Relaxed structures: La2Pd3NiGa2

In La2Pd3NiGa2, one La atom in 8 (14-fold site) was replaced by Sr or Hf. All runs used one cell of 32 atoms, in which the atoms and the lattice relaxed.

La2Pd3NiGa2 (P3m1), relaxed in r2SCAN:
{"group": "P3m1", "cell": {"a": 4.365, "c": 9.741}, "sites": [["Ga", "1c", "2/3", "1/3", 0.2566], ["Ga", "1c", "2/3", "1/3", 0.7452], ["La", "1a", 0, 0, 0.9994], ["La", "1b", "1/3", "2/3", 0.4898], ["Ni", "1a", 0, 0, 0.2936], ["Pd", "1a", 0, 0, 0.6802], ["Pd", "1b", "1/3", "2/3", 0.1858], ["Pd", "1b", "1/3", "2/3", 0.8126]]}

La2Pd3NiGa2 (P3m1), relaxed in PBEsol:
{"group": "P3m1", "cell": {"a": 4.341, "c": 9.514}, "sites": [["Ga", "1c", "2/3", "1/3", 0.2553], ["Ga", "1c", "2/3", "1/3", 0.7438], ["La", "1a", 0, 0, 0.0001], ["La", "1b", "1/3", "2/3", 0.51], ["Ni", "1a", 0, 0, 0.7018], ["Pd", "1a", 0, 0, 0.3225], ["Pd", "1b", "1/3", "2/3", 0.1848], ["Pd", "1b", "1/3", "2/3", 0.8184]]}

La2Pd3NiGa2 (P3m1), relaxed in HSE06:
{"group": "P3m1", "cell": {"a": 4.397, "c": 9.601}, "sites": [["Ga", "1c", "2/3", "1/3", 0.2553], ["Ga", "1c", "2/3", "1/3", 0.7457], ["La", "1a", 0, 0, 0.9999], ["La", "1b", "1/3", "2/3", 0.5095], ["Ni", "1a", 0, 0, 0.7029], ["Pd", "1a", 0, 0, 0.3209], ["Pd", "1b", "1/3", "2/3", 0.1865], ["Pd", "1b", "1/3", "2/3", 0.8159]]}

La2Pd3NiGa2 (P3m1), relaxed in HISS:
{"group": "P3m1", "cell": {"a": 4.395, "c": 9.606}, "sites": [["Ga", "1c", "2/3", "1/3", 0.2553], ["Ga", "1c", "2/3", "1/3", 0.7459], ["La", "1a", 0, 0, 0.9997], ["La", "1b", "1/3", "2/3", 0.5094], ["Ni", "1a", 0, 0, 0.704], ["Pd", "1a", 0, 0, 0.3199], ["Pd", "1b", "1/3", "2/3", 0.1875], ["Pd", "1b", "1/3", "2/3", 0.815]]}

Sr substituting for La (14-fold site) in La2Pd3NiGa2 (P3m1), 1 in 8, relaxed in r2SCAN:
{"group": "P3m1", "cell": {"a": 8.716, "c": 9.829}, "sites": [["Ga", "1c", "2/3", "1/3", 0.2576], ["Ga", "1c", "2/3", "1/3", 0.7445], ["Ga", "3d", 0.1668, 0.3336, 0.2542], ["Ga", "3d", 0.1669, 0.3338, 0.7467], ["La", "1b", "1/3", "2/3", 0.9995], ["La", "3d", 0.331, 0.1655, 0.9999], ["La", "3d", 0.5005, 0.001, 0.4895], ["Ni", "1b", "1/3", "2/3", 0.2955], ["Ni", "3d", 0.336, 0.168, 0.2862], ["Pd", "1a", 0, 0, 0.1912], ["Pd", "1a", 0, 0, 0.8099], ["Pd", "1b", "1/3", "2/3", 0.6784], ["Pd", "3d", 0.0012, 0.5006, 0.1858], ["Pd", "3d", 0.0014, 0.5007, 0.8136], ["Pd", "3d", 0.3359, 0.1679, 0.6855], ["Sr", "1a", 0, 0, 0.493]]}

Sr substituting for La (14-fold site) in La2Pd3NiGa2 (P3m1), 1 in 8, relaxed in PBEsol:
{"group": "P3m1", "cell": {"a": 8.67, "c": 9.599}, "sites": [["Ga", "1c", "2/3", "1/3", 0.2563], ["Ga", "1c", "2/3", "1/3", 0.7449], ["Ga", "3d", 0.1669, 0.3338, 0.2541], ["Ga", "3d", 0.167, 0.3341, 0.746], ["La", "1b", "1/3", "2/3", 0.9995], ["La", "3d", 0.3312, 0.1656, 0.9999], ["La", "3d", 0.501, 0.0021, 0.4902], ["Ni", "1b", "1/3", "2/3", 0.2999], ["Ni", "3d", 0.3362, 0.1681, 0.2897], ["Pd", "1a", 0, 0, 0.186], ["Pd", "1a", 0, 0, 0.8139], ["Pd", "1b", "1/3", "2/3", 0.6749], ["Pd", "3d", 0.0013, 0.5006, 0.1818], ["Pd", "3d", 0.0015, 0.5007, 0.8165], ["Pd", "3d", 0.3357, 0.1679, 0.6834], ["Sr", "1a", 0, 0, 0.4929]]}

Sr substituting for La (14-fold site) in La2Pd3NiGa2 (P3m1), 1 in 8, relaxed in HSE06:
{"group": "P3m1", "cell": {"a": 8.782, "c": 9.686}, "sites": [["Ga", "1c", "2/3", "1/3", 0.2563], ["Ga", "1c", "2/3", "1/3", 0.7413], ["Ga", "3d", 0.1668, 0.3336, 0.251], ["Ga", "3d", 0.167, 0.3341, 0.7476], ["La", "1b", "1/3", "2/3", 0.9998], ["La", "3d", 0.3321, 0.1661, 0.0003], ["La", "3d", 0.5005, 0.0011, 0.4909], ["Ni", "1b", "1/3", "2/3", 0.298], ["Ni", "3d", 0.336, 0.168, 0.289], ["Pd", "1a", 0, 0, 0.1867], ["Pd", "1a", 0, 0, 0.8134], ["Pd", "1b", "1/3", "2/3", 0.6768], ["Pd", "3d", 0.0011, 0.5005, 0.1849], ["Pd", "3d", 0.0012, 0.5006, 0.8142], ["Pd", "3d", 0.3351, 0.1676, 0.6848], ["Sr", "1a", 0, 0, 0.4929]]}

Sr substituting for La (14-fold site) in La2Pd3NiGa2 (P3m1), 1 in 8, relaxed in HISS:
{"group": "P3m1", "cell": {"a": 8.778, "c": 9.684}, "sites": [["Ga", "1c", "2/3", "1/3", 0.2565], ["Ga", "1c", "2/3", "1/3", 0.7402], ["Ga", "3d", 0.1668, 0.3337, 0.2505], ["Ga", "3d", 0.1671, 0.3341, 0.748], ["La", "1b", "1/3", "2/3", 0.0001], ["La", "3d", 0.3321, 0.166, 0.0006], ["La", "3d", 0.5005, 0.001, 0.4909], ["Ni", "1b", "1/3", "2/3", 0.2968], ["Ni", "3d", 0.3359, 0.168, 0.2888], ["Pd", "1a", 0, 0, 0.1884], ["Pd", "1a", 0, 0, 0.8121], ["Pd", "1b", "1/3", "2/3", 0.678], ["Pd", "3d", 0.001, 0.5005, 0.8131], ["Pd", "3d", 0.001, 0.5005, 0.1857], ["Pd", "3d", 0.3348, 0.1674, 0.6852], ["Sr", "1a", 0, 0, 0.493]]}

Hf substituting for La (14-fold site) in La2Pd3NiGa2 (P3m1), 1 in 8, relaxed in r2SCAN:
{"group": "P3m1", "cell": {"a": 8.724, "c": 9.424}, "sites": [["Ga", "1c", "2/3", "1/3", 0.2575], ["Ga", "1c", "2/3", "1/3", 0.7399], ["Ga", "3d", 0.1647, 0.3294, 0.2637], ["Ga", "3d", 0.1652, 0.3304, 0.7421], ["Hf", "1a", 0, 0, 0.4793], ["La", "1b", "1/3", "2/3", 0.0026], ["La", "3d", 0.0044, 0.5022, 0.4905], ["La", "3d", 0.3337, 0.1668, 0.9994], ["Ni", "1b", "1/3", "2/3", 0.295], ["Ni", "3d", 0.3168, 0.1584, 0.3254], ["Pd", "1a", 0, 0, 0.1851], ["Pd", "1a", 0, 0, 0.8038], ["Pd", "1b", "1/3", "2/3", 0.6867], ["Pd", "3d", 0.3193, 0.1597, 0.6505], ["Pd", "3d", 0.5016, 0.0033, 0.1856], ["Pd", "3d", 0.5031, 0.0062, 0.8107]]}

Hf substituting for La (14-fold site) in La2Pd3NiGa2 (P3m1), 1 in 8, relaxed in PBEsol:
{"group": "P3m1", "cell": {"a": 8.672, "c": 9.245}, "sites": [["Ga", "1c", "2/3", "1/3", 0.2585], ["Ga", "1c", "2/3", "1/3", 0.7381], ["Ga", "3d", 0.165, 0.3301, 0.2633], ["Ga", "3d", 0.1655, 0.331, 0.7408], ["Hf", "1a", 0, 0, 0.4828], ["La", "1b", "1/3", "2/3", 0.0023], ["La", "3d", 0.0043, 0.5021, 0.4904], ["La", "3d", 0.3329, 0.1664, 0.9996], ["Ni", "1b", "1/3", "2/3", 0.2992], ["Ni", "3d", 0.3189, 0.1594, 0.3262], ["Pd", "1a", 0, 0, 0.1847], ["Pd", "1a", 0, 0, 0.8049], ["Pd", "1b", "1/3", "2/3", 0.6827], ["Pd", "3d", 0.3215, 0.1608, 0.6516], ["Pd", "3d", 0.5015, 0.003, 0.1815], ["Pd", "3d", 0.5027, 0.0053, 0.8134]]}

Hf substituting for La (14-fold site) in La2Pd3NiGa2 (P3m1), 1 in 8, relaxed in HSE06:
{"group": "P3m1", "cell": {"a": 8.775, "c": 9.341}, "sites": [["Ga", "1c", "2/3", "1/3", 0.2518], ["Ga", "1c", "2/3", "1/3", 0.7438], ["Ga", "3d", 0.1652, 0.3303, 0.2634], ["Ga", "3d", 0.1656, 0.3312, 0.739], ["Hf", "1a", 0, 0, 0.4827], ["La", "1b", "1/3", "2/3", 0.0025], ["La", "3d", 0.0015, 0.5008, 0.4904], ["La", "3d", 0.3315, 0.1658, 0.0001], ["Ni", "1b", "1/3", "2/3", 0.2998], ["Ni", "3d", 0.3174, 0.1587, 0.3239], ["Pd", "1a", 0, 0, 0.1873], ["Pd", "1a", 0, 0, 0.8035], ["Pd", "1b", "1/3", "2/3", 0.6831], ["Pd", "3d", 0.3211, 0.1606, 0.6542], ["Pd", "3d", 0.5011, 0.0022, 0.1834], ["Pd", "3d", 0.5024, 0.0048, 0.8118]]}

Hf substituting for La (14-fold site) in La2Pd3NiGa2 (P3m1), 1 in 8, relaxed in HISS:
{"group": "P3m1", "cell": {"a": 8.768, "c": 9.343}, "sites": [["Ga", "1c", "2/3", "1/3", 0.2502], ["Ga", "1c", "2/3", "1/3", 0.7452], ["Ga", "3d", 0.165, 0.3301, 0.2643], ["Ga", "3d", 0.1656, 0.3313, 0.7381], ["Hf", "1a", 0, 0, 0.4821], ["La", "1b", "1/3", "2/3", 0.0031], ["La", "3d", 0.0008, 0.5004, 0.4905], ["La", "3d", 0.3311, 0.1656, 0.0003], ["Ni", "1b", "1/3", "2/3", 0.2995], ["Ni", "3d", 0.3175, 0.1588, 0.3221], ["Pd", "1a", 0, 0, 0.1882], ["Pd", "1a", 0, 0, 0.8017], ["Pd", "1b", "1/3", "2/3", 0.684], ["Pd", "3d", 0.3217, 0.1609, 0.6558], ["Pd", "3d", 0.501, 0.0021, 0.1842], ["Pd", "3d", 0.5023, 0.0047, 0.8112]]}
